Relaxed structures: Rb2CaCl2I2

Biaxial strain was applied to Rb2CaCl2I2 in the (001) plane. Positive strain is tensile. Indices refer to the conventional cell of the ordered crystal (I4/mmm). The atoms and the rest of the lattice relaxed, so that the only stress is the imposed one.

Rb2CaCl2I2 (I4/mmm), relaxed in LDA (VASP):
{"group": "I4/mmm", "cell": {"a": 5.213, "c": 17.781}, "sites": [["Ca", "2a", 0, 0, 0], ["Cl", "4c", 0, 0.5, 0], ["I", "4e", 0, 0, 0.1706], ["Rb", "4e", 0, 0, 0.3695]]}

Rb2CaCl2I2 (I4/mmm), -1% biaxial strain in the (001) plane, relaxed in r2SCAN (our DFT code):
{"group": "I4/mmm", "cell": {"a": 5.325, "c": 18.667}, "sites": [["Ca", "2a", 0, 0, 0], ["Cl", "4c", 0, 0.5, 0], ["I", "4e", 0, 0, 0.1678], ["Rb", "4e", 0, 0, 0.3673]]}

Rb2CaCl2I2 (I4/mmm), -1% biaxial strain in the (001) plane, relaxed in PBEsol (our DFT code):
{"group": "I4/mmm", "cell": {"a": 5.267, "c": 18.403}, "sites": [["Ca", "2a", 0, 0, 0], ["Cl", "4c", 0, 0.5, 0], ["I", "4e", 0, 0, 0.1682], ["Rb", "4e", 0, 0, 0.367]]}

Rb2CaCl2I2 (I4/mmm), -1% biaxial strain in the (001) plane, relaxed in LDA (CP2K):
{"group": "I4/mmm", "cell": {"a": 5.184, "c": 17.924}, "sites": [["Ca", "2a", 0, 0, 0], ["Cl", "4c", 0, 0.5, 0], ["I", "4e", 0, 0, 0.17], ["Rb", "4e", 0, 0, 0.3691]]}

Rb2CaCl2I2 (I4/mmm), +1% biaxial strain in the (001) plane, relaxed in r2SCAN (our DFT code):
{"group": "I4/mmm", "cell": {"a": 5.432, "c": 18.512}, "sites": [["Ca", "2a", 0, 0, 0], ["Cl", "4c", 0, 0.5, 0], ["I", "4e", 0, 0, 0.1681], ["Rb", "4e", 0, 0, 0.3683]]}

Rb2CaCl2I2 (I4/mmm), +1% biaxial strain in the (001) plane, relaxed in PBEsol (our DFT code):
{"group": "I4/mmm", "cell": {"a": 5.373, "c": 18.251}, "sites": [["Ca", "2a", 0, 0, 0], ["Cl", "4c", 0, 0.5, 0], ["I", "4e", 0, 0, 0.1684], ["Rb", "4e", 0, 0, 0.3681]]}

Rb2CaCl2I2 (I4/mmm), +1% biaxial strain in the (001) plane, relaxed in LDA (CP2K):
{"group": "I4/mmm", "cell": {"a": 5.289, "c": 17.783}, "sites": [["Ca", "2a", 0, 0, 0], ["Cl", "4c", 0, 0.5, 0], ["I", "4e", 0, 0, 0.1702], ["Rb", "4e", 0, 0, 0.3703]]}

Rb2CaCl2I2 (I4/mmm), +2% biaxial strain in the (001) plane, relaxed in r2SCAN (our DFT code):
{"group": "I4/mmm", "cell": {"a": 5.486, "c": 18.435}, "sites": [["Ca", "2a", 0, 0, 0], ["Cl", "4c", 0, 0.5, 0], ["I", "4e", 0, 0, 0.1682], ["Rb", "4e", 0, 0, 0.3689]]}

Rb2CaCl2I2 (I4/mmm), +2% biaxial strain in the (001) plane, relaxed in PBEsol (our DFT code):
{"group": "I4/mmm", "cell": {"a": 5.426, "c": 18.175}, "sites": [["Ca", "2a", 0, 0, 0], ["Cl", "4c", 0, 0.5, 0], ["I", "4e", 0, 0, 0.1686], ["Rb", "4e", 0, 0, 0.3687]]}

Rb2CaCl2I2 (I4/mmm), +2% biaxial strain in the (001) plane, relaxed in LDA (VASP):
{"group": "I4/mmm", "cell": {"a": 5.318, "c": 17.635}, "sites": [["Ca", "2a", 0, 0, 0], ["Cl", "4c", 0, 0.5, 0], ["I", "4e", 0, 0, 0.171], ["Rb", "4e", 0, 0, 0.3707]]}

Rb2CaCl2I2 (I4/mmm), +2% biaxial strain in the (001) plane, other dimensions held, relaxed in r2SCAN (our DFT code):
{"group": "I4/mmm", "cell": {"a": 5.486, "c": 18.588}, "sites": [["Ca", "2a", 0, 0, 0], ["Cl", "4c", 0, 0.5, 0], ["I", "4e", 0, 0, 0.1674], ["Rb", "4e", 0, 0, 0.3685]]}

Rb2CaCl2I2 (I4/mmm), +2% biaxial strain in the (001) plane, other dimensions held, relaxed in PBEsol (our DFT code):
{"group": "I4/mmm", "cell": {"a": 5.426, "c": 18.327}, "sites": [["Ca", "2a", 0, 0, 0], ["Cl", "4c", 0, 0.5, 0], ["I", "4e", 0, 0, 0.1678], ["Rb", "4e", 0, 0, 0.3682]]}

Rb2CaCl2I2 (I4/mmm), +2% biaxial strain in the (001) plane, other dimensions held, relaxed in LDA (CP2K):
{"group": "I4/mmm", "cell": {"a": 5.341, "c": 17.851}, "sites": [["Ca", "2a", 0, 0, 0], ["Cl", "4c", 0, 0.5, 0], ["I", "4e", 0, 0, 0.1697], ["Rb", "4e", 0, 0, 0.3705]]}
